Computed properties of C8H6Br2N2 (Pca21)

C8H6Br2N2 was derived from C8H6Cl2N2 (Pca21) by replacing Cl by Br.

Method
We optimised the atoms and lattice with plane-wave r2SCAN+D3(BJ) in our DFT code, keeping the symmetry. For comparison we relaxed it with the hybrid HSE06+D3 (VASP).

Computing times, on virtual CPUs of a shared AMD EPYC server
Method | k-points | One run
r2SCAN+D3(BJ) (our DFT code) | 2×4×2 | 98 s on 2 CPUs
r2SCAN+D3(BJ) (VASP) | 2×4×2 | not given
r2SCAN+rVV10 (VASP) | 2×4×2 | not given
MS-PBEl (VASP) | 2×4×2 | not given
HSE06+D3 (VASP) | 2×3×2 | not given
DD-r2SCANH (VASP) | 1×2×1 | not given
One run is the wall time to compute the 72-atom cell from scratch, at fixed geometry with those k-points, plus any analysis of its bands, orbitals and charges, which differs between methods. One run of DD-r2SCANH (VASP) leaves out the run for its permittivity. Semilocal runs correct the energies, forces and stresses of HSE06+D3 (VASP) for a coarse k-mesh, and a single run's time leaves them out.

The formation energy's elemental references include the Br2 molecule and diamond-cubic C. HSE06+D3 (VASP): In tests on layered crystals, this functional mostly had a layer's own lattice within 1%, but put the layers 2 to 3% too far apart. The HSE06+D3 k-mesh is coarse, which can put its gap about 0.05 eV off.

Structure
data_C8H6Br2N2
_symmetry_space_group_name_H-M 'Pca21'
_symmetry_Int_Tables_number 29
_cell_length_a 13.881
_cell_length_b 5.812
_cell_length_c 10.507
_cell_angle_alpha 90
_cell_angle_beta 90
_cell_angle_gamma 90
loop_
_atom_site_label
_atom_site_fract_x
_atom_site_fract_y
_atom_site_fract_z
H1 0.1366 0.1408 0.499
H2 0.4312 0.7107 0.3
H3 0.8726 0.1804 0.1634
H4 0.8313 0.1047 0.3178
H5 0.1745 0.0737 0.0261
H6 0.2605 0.5214 0.4564
C1 0.1462 0.1246 0.3974
C2 0.2028 0.2769 0.3288
C3 0.8613 0.2427 0.2597
C4 0.2139 0.2626 0.1957
C5 0.6107 0.0647 0.1959
C6 0.2966 0.5554 0.2569
C7 0.5999 0.0466 0.3283
C8 0.1677 0.0887 0.1282
N1 0.2723 0.4394 0.1534
N2 0.2565 0.4642 0.3648
Br1 0.0187 0.7488 0.4185
Br2 0.0447 0.7034 0.1044

Properties
Band gap (eV): r2SCAN+D3(BJ) gives 3.20, HSE06+D3 gives 4.10
Formation energy (eV/atom): r2SCAN+D3(BJ) gives −0.091
Volume per atom (Å³): r2SCAN+D3(BJ) gives 11.77, HSE06+D3 gives 12.37

In r2SCAN+D3(BJ) the gap is direct; the valence edge is mainly C p and Br p; the conduction edge is mainly C p. The hybrid DD-r2SCANH in the program VASP disagrees on the band gap, giving 5.22 eV.

Stability
At 0 K, rVV10 in our DFT code finds no imaginary vibration at the zone centre.